Cubic Eu2MgWO6 from first principles

The starting structure is Materials Project mp-1205507.

Method
VASP relaxed the atoms and the lattice in PBE+U, with PBE PAW potentials (O, Mg, Eu, W_sv), a 520 eV cutoff, Gaussian smearing of 0.05 eV, U = 6.2 eV on W d, U = 6 eV on Eu f and 5×5×5 k-points along the computed cell's own vectors. The spins are collinear and spin–orbit coupling is left out, so no moment has an orbital part. An atom's moment is the part within a sphere round it, so the atoms' moments needn't add up to the cell's. In a test, a search of spin orders like the one below ended with antiparallel spins for three in four known antiferromagnets, and with parallel ones for seven in eight ferromagnets.

Computing times, on virtual CPUs of a shared server
Method | k-points | Work | Runs | Total CPU time
PBE+U (VASP) | 5×5×5 | 1 cell of 10 atoms, relaxed | 5 | 82 min
A total includes any relaxation, mostly from another method's geometry, and further runs for band edges, spin states, other properties or references, whose cells and meshes can differ.

A machine-learned potential finds that the relaxed structure, once disturbed, distorts and gains about 46 meV per atom or more. The PBE+U formation energy is against the pure elements, each relaxed by the same method but with no U on W. It includes the fitted corrections of Wang et al. (2021) that the Materials Project uses: −0.687 eV for each O and −4.438 eV for each W. In a test on known compounds, such values lay typically 0.05 eV per atom from measured enthalpies, and over 0.18 in one case of ten. It doesn't show whether the crystal is stable against other compounds.

Structure
The crystal is cubic (Fm-3m). Its 10-atom cell in JSON:
{"lattice_angstrom": [[0.0, 4.0084, 4.0084], [4.0084, 0.0, 4.0084], [4.0084, 4.0084, 0.0]], "species": ["O", "O", "O", "O", "O", "O", "Mg", "Eu", "Eu", "W"], "fractional": [[0.7572, 0.2428, 0.2428], [0.2428, 0.7572, 0.7572], [0.2428, 0.7572, 0.2428], [0.7572, 0.2428, 0.7572], [0.2428, 0.2428, 0.7572], [0.7572, 0.7572, 0.2428], [0.5, 0.5, 0.5], [0.25, 0.25, 0.25], [0.75, 0.75, 0.75], [0.0, 0.0, 0.0]]}

Spin moments in μB, in the same order of atoms:
PBE+U: −0.02 −0.02 −0.02 −0.02 −0.02 −0.02 0.00 6.73 6.73 0.02

Results
Property | Method and value
Net spin moment of the 10-atom cell | PBE+U gives 14.00 μB
Formation energy | PBE+U gives −2.966 eV/atom
Volume | PBE+U gives 12.88 Å³ per atom

In PBE+U the state given has parallel spins, and a gap at the computed k-points. Its spins started with sizes of 7 μB on Eu and 0.6 μB on W. The crystal was first relaxed from a start with parallel spins, and two other patterns of signs were then tried at that geometry. The first state is the one given. The nearest other had antiparallel spins that cancel, and lay 1 meV per atom of Eu above it. So small a difference leaves the true order open. The relaxation kept the symmetry of the atoms and their starting spins. Any distortions of under 0.02 Å were then averaged out.